ZrVMoN3 (I4mm)

ZrVMoN3 was modelled from ZrTiMoN3 (I4mm; itself made from TiN by substitution) by replacing Ti by V.

Structure relaxed by r2SCAN in the program VASP. Relaxed separately: PBEsol (VASP) and the machine-learned potential MACE-MPA-0.

Computing times, on virtual CPUs of a shared Intel Xeon server
Method | k-points | One run
r2SCAN (VASP) | 12×12×12 | 3.4 min on 2 CPUs
PBEsol (VASP) | 12×12×12 | 3.7 min on 1 CPU
SCAN (VASP) | 12×12×12 | 6.1 min on 1 CPU
MACE-MPA-0 | n/a | under 1 s on 1 CPU
One run is the wall time to compute the 6-atom cell from scratch, at fixed geometry with those k-points, plus any analysis of its bands, orbitals and charges, which differs between methods.

A machine-learned potential finds that this structure, once disturbed, distorts and gains at least 52 meV per atom. The density of states is a broadened average over interpolated bands, and can be 20% or more from the value at the Fermi level itself. A review of the runs doubts the volume per atom, density of states and formation energy from r2SCAN (VASP) and SCAN (VASP), as a missing or small moment may come from starting with too little spin, or none.

The crystal is tetragonal (I4mm). Its primitive cell in POSCAR format:
ZrVMoN3
1.0
0 -3.0611 0
-3.0611 0 0
1.5305 -1.5305 -6.8098
N V Zr Mo
3 1 1 1
Direct
0.8342 0.1658 0.3316
0.1803 0.8197 0.6394
0.5043 0.4957 0.9913
0.9758 0.0242 0.0484
0.6595 0.3405 0.681
0.3459 0.6541 0.3083

Formation energy (eV/atom): r2SCAN gives −1.076, PBEsol gives −1.090, MACE-MPA-0 gives −0.993
Volume per atom (Å³): r2SCAN gives 10.63, PBEsol gives 10.41, MACE-MPA-0 gives 10.77
Bulk modulus (GPa): MACE-MPA-0 gives 261
Density of states at E_F (states/eV per atom): r2SCAN gives 0.42, PBEsol gives 0.43

It has no band gap in r2SCAN, and the states at the Fermi level are mainly V d and Mo d.

At 0 K, MACE-MPA-0 finds it unstable, with imaginary vibration in a supercell of 24 atoms (down to 132i cm⁻¹).